Relaxed structures: Ga2SeSTe

In Ga2SeSTe, a fraction x of the Ga atoms was replaced by Al. Every composition used one cell of 10 atoms with 4 of these sites, and the atoms and the lattice relaxed.

Ga2SeSTe (Cc), relaxed in LDA (SIESTA):
{"group": "Cc", "cell": {"a": 10.074, "b": 10.008, "c": 7.045, "beta": 133.21}, "sites": [["Ga", "4a", 0.2646, 0.4862, 0.5022], ["Ga", "4a", 0.4891, 0.2628, 0.5015], ["S", "4a", 0.4682, 0.4948, 0.4463], ["Se", "4a", 0.2317, 0.2414, 0.4717], ["Te", "4a", 0.4718, 0.124, 0.1792]]}

AlGa3Se2S2Te2 (P1), relaxed in PBEsol (VASP):
10
Lattice="-5.0341 3.6219 3.7061 5.0567 3.648 3.7111 -0.0042 -0.1794 -7.4151" pbc="T T T"
Te -0.013 4.09 -2.976
Ga -3.898 2.676 -2.856
Se -3.851 4.316 -1.071
Al -1.091 0.759 -0.779
Ga -1.399 4.319 -0.832
S -1.335 2.501 0.649
S -1.171 6.05 0.661
Ga -3.663 2.764 0.837
Te 2.557 4.183 0.775
Se -3.703 4.392 2.633

AlGa3Se2S2Te2 (P1), relaxed in HSE06 (VASP):
10
Lattice="-5.097 3.6881 3.7674 5.1199 3.718 3.7692 -0.0018 -0.203 -7.5146" pbc="T T T"
Te -0.004 4.196 -2.961
Ga -3.951 2.709 -2.886
Se -3.864 4.334 -1.083
Al -1.109 0.77 -0.779
Ga -1.411 4.387 -0.827
S -1.371 2.533 0.623
S -1.164 6.146 0.646
Te 2.589 4.304 0.848
Ga -3.7 2.81 0.855
Se -3.788 4.419 2.672

AlGaSeSTe (Cc), relaxed in PBEsol (VASP):
{"group": "Cc", "cell": {"a": 10.143, "b": 10.059, "c": 7.142, "beta": 133.39}, "sites": [["Al", "4a", 0.4869, 0.2669, 0.5015], ["Ga", "4a", 0.2645, 0.4868, 0.5025], ["S", "4a", 0.466, 0.494, 0.4437], ["Se", "4a", 0.23, 0.2427, 0.4641], ["Te", "4a", 0.478, 0.1283, 0.189]]}

AlGaSeSTe (Cc), relaxed in WC (GPAW):
{"group": "Cc", "cell": {"a": 10.147, "b": 10.064, "c": 7.164, "beta": 133.42}, "sites": [["Al", "4a", 0.4874, 0.2674, 0.502], ["Ga", "4a", 0.2631, 0.4873, 0.5011], ["S", "4a", 0.4677, 0.4944, 0.4452], ["Se", "4a", 0.23, 0.2424, 0.4636], ["Te", "4a", 0.4771, 0.1291, 0.1889]]}

AlGaSeSTe (Cc), relaxed in HSE06 (VASP):
{"group": "Cc", "cell": {"a": 10.255, "b": 10.193, "c": 7.25, "beta": 133.27}, "sites": [["Al", "4a", 0.4868, 0.2678, 0.5018], ["Ga", "4a", 0.2651, 0.4876, 0.5029], ["S", "4a", 0.4614, 0.4914, 0.4379], ["Se", "4a", 0.2287, 0.2465, 0.4555], ["Te", "4a", 0.4834, 0.1286, 0.2027]]}

AlGaSeSTe (Cc), relaxed in LDA (SIESTA):
{"group": "Cc", "cell": {"a": 10.059, "b": 9.972, "c": 7.073, "beta": 133.52}, "sites": [["Al", "4a", 0.4872, 0.2665, 0.5009], ["Ga", "4a", 0.2642, 0.4874, 0.5028], ["S", "4a", 0.4701, 0.4954, 0.449], ["Se", "4a", 0.231, 0.2414, 0.4677], ["Te", "4a", 0.4729, 0.128, 0.1804]]}

Al3GaSe2S2Te2 (P1), relaxed in PBEsol (VASP) (doubtful: two programs disagree under PBEsol):
10
Lattice="-5.0201 3.6406 3.6803 5.0402 3.6568 3.6917 -0.0087 -0.1755 -7.3746" pbc="T T T"
Te 0.02 4.108 -2.961
Se -3.844 4.324 -1.074
Al -1.101 0.767 -0.776
Ga -1.387 4.344 -0.84
S -1.321 2.521 0.654
S -1.183 6.084 0.665
Al -3.608 2.789 0.81
Te 2.502 4.199 0.791
Al 1.106 6.358 0.834
Se -3.696 4.392 2.612

Al3GaSe2S2Te2 (P1), relaxed in HSE06 (VASP):
10
Lattice="-5.0752 3.6943 3.7338 5.0965 3.717 3.7403 -0.0053 -0.1967 -7.4585" pbc="T T T"
Te 0.031 4.208 -2.945
Se -3.852 4.326 -1.082
Al -1.118 0.774 -0.777
Ga -1.394 4.397 -0.835
S -1.358 2.543 0.633
S -1.17 6.16 0.653
Al -3.638 2.827 0.828
Te 2.534 4.314 0.851
Al 1.113 6.445 0.858
Se -3.773 4.405 2.646

Al2SeSTe (Cc), relaxed in WC (GPAW):
{"group": "Cc", "cell": {"a": 10.114, "b": 10.053, "c": 7.099, "beta": 133.17}, "sites": [["Al", "4a", 0.2669, 0.4842, 0.5027], ["Al", "4a", 0.4872, 0.2644, 0.5018], ["S", "4a", 0.4637, 0.4927, 0.4403], ["Se", "4a", 0.2301, 0.2425, 0.4667], ["Te", "4a", 0.4775, 0.1249, 0.1893]]}

Al2SeSTe (Cc), relaxed in HSE06 (VASP):
{"group": "Cc", "cell": {"a": 10.213, "b": 10.162, "c": 7.188, "beta": 133.09}, "sites": [["Al", "4a", 0.2678, 0.4845, 0.5034], ["Al", "4a", 0.4867, 0.2655, 0.5016], ["S", "4a", 0.4583, 0.4905, 0.4342], ["Se", "4a", 0.2289, 0.2461, 0.4587], ["Te", "4a", 0.4837, 0.1253, 0.203]]}

Al2SeSTe (Cc), relaxed in LDA (SIESTA):
{"group": "Cc", "cell": {"a": 10.023, "b": 9.963, "c": 7.033, "beta": 133.28}, "sites": [["Al", "4a", 0.2666, 0.4853, 0.503], ["Al", "4a", 0.488, 0.2646, 0.5018], ["S", "4a", 0.4669, 0.4943, 0.4444], ["Se", "4a", 0.231, 0.242, 0.47], ["Te", "4a", 0.4729, 0.1249, 0.1815]]}
